Tetragonal TaV3Pd4 from first principles

This crystal was built from TaPd (P4/nmm) by replacing 75% of the Ta by V in an ordered pattern.

Method
Our DFT code relaxed the cell in r2SCAN, with our DFT code's soft PAW datasets, plane waves to 500 eV, Gaussian smearing of 0.1 eV. That geometry also served for RPA@r2SCAN (VASP). A copy was also relaxed with the machine-learned potential PET-OMat-S.

Computing times, on virtual CPUs of a shared AMD EPYC server
Method | k-points | One run
r2SCAN (our DFT code) | 9×9×9 | 2 min on 1 CPU
RPA@r2SCAN (VASP) | n/a | not given
PET-OMat-S | n/a | under 1 s on 1 CPU
One run is the wall time to compute the 8-atom cell from scratch, at fixed geometry with those k-points, plus any analysis of its bands, orbitals and charges, which differs between methods. The RPA's time for a cell covers about twenty starts of its program, on the primitive cell and several k-meshes, which count as one run.

The RPA's numerical error is about 5 meV per atom in a crystal with a clear gap and 15 in one without, or at times three times that, so it doesn't resolve smaller differences. The density of states is a broadened average over interpolated bands, and can be 20% or more from the value at the Fermi level itself.

Structure
The crystal is tetragonal (I4mm). Its primitive cell in extended XYZ format, in Å:
8
Lattice="-3.1344 3.1344 0 -3.1344 -3.1344 0 3.1344 0 6.005" pbc="T T T"
Pd 1.567 0 3.828
Pd -1.567 0 3.828
Pd -3.134 -1.567 2.108
Pd -3.134 1.567 2.112
V -4.702 0 0.814
V -1.567 0 0.814
V 0 -1.567 5.302
Ta 0 1.567 5.215

Properties
Method | Formation energy (eV/atom) | Volume per atom (Å³) | Bulk modulus (GPa) | Density of states within 0.4 eV of E_F (states/eV per atom)
r2SCAN | −0.224 | 14.75 | n/a | 0.88
RPA@r2SCAN | −0.288 | n/a | n/a | n/a
PET-OMat-S | −0.220 | 15.01 | 181 | n/a

It has no band gap in r2SCAN, and the states at the Fermi level are mainly V d.

Stability
At 0 K, r2SCAN finds no imaginary vibration at the zone centre, though PBEsol in our DFT code finds almost no stiffness against one strain. Its r2SCAN energy of mixing from TaPd and VPd in the P4/nmm structure is +21 meV/atom. In RPA@r2SCAN (VASP), at the r2SCAN geometry, this crystal's energy of mixing from TaPd and VPd in the P4/nmm structure is −11.3 meV/atom. Between two structures, the frozen 4f shell of Ta can add up to 5 meV per atom for each 1% by which their volumes differ.